Relaxed structures: PtNiGeSi

A uniaxial stress strained PtNiGeSi along [001]. Positive strain is tensile. Indices refer to the conventional cell of the ordered crystal (Pmn21). The atoms and the rest of the lattice relaxed, so that the only stress is the imposed one.

PtNiGeSi (Pmn21), -1.6% uniaxial strain along [001], relaxed in PBEsol (VASP):
{"group": "Pmn2_1", "cell": {"a": 3.521, "b": 5.533, "c": 5.755}, "sites": [["Ge", "2a", 0, 0.4352, 0.0817], ["Ni", "2a", 0, 0.2446, 0.6912], ["Pt", "2a", 0, 0.776, 0.8163], ["Si", "2a", 0, 0.9246, 0.4108]]}

PtNiGeSi (Pmn21), -0.8% uniaxial strain along [001], relaxed in PBEsol (VASP):
{"group": "Pmn2_1", "cell": {"a": 3.506, "b": 5.525, "c": 5.801}, "sites": [["Ge", "2a", 0, 0.4358, 0.0806], ["Ni", "2a", 0, 0.2448, 0.6915], ["Pt", "2a", 0, 0.7757, 0.8156], ["Si", "2a", 0, 0.9248, 0.4122]]}

PtNiGeSi (Pmn21), +0.8% uniaxial strain along [001], relaxed in PBEsol (VASP):
{"group": "Pmn2_1", "cell": {"a": 3.484, "b": 5.502, "c": 5.895}, "sites": [["Ge", "2a", 0, 0.4368, 0.0788], ["Ni", "2a", 0, 0.2452, 0.6922], ["Pt", "2a", 0, 0.7749, 0.8142], ["Si", "2a", 0, 0.9254, 0.4148]]}

PtNiGeSi (Pmn21), +1.6% uniaxial strain along [001], relaxed in PBEsol (VASP):
{"group": "Pmn2_1", "cell": {"a": 3.474, "b": 5.49, "c": 5.942}, "sites": [["Ge", "2a", 0, 0.4372, 0.078], ["Ni", "2a", 0, 0.2455, 0.6926], ["Pt", "2a", 0, 0.7745, 0.8135], ["Si", "2a", 0, 0.9257, 0.416]]}

PtNiGeSi (Pmn21), +1.6% uniaxial strain along [001], other dimensions held, relaxed in PBEsol (VASP):
{"group": "Pmn2_1", "cell": {"a": 3.495, "b": 5.515, "c": 5.942}, "sites": [["Ge", "2a", 0, 0.4375, 0.0784], ["Ni", "2a", 0, 0.2446, 0.6929], ["Pt", "2a", 0, 0.7742, 0.8131], ["Si", "2a", 0, 0.9269, 0.4155]]}
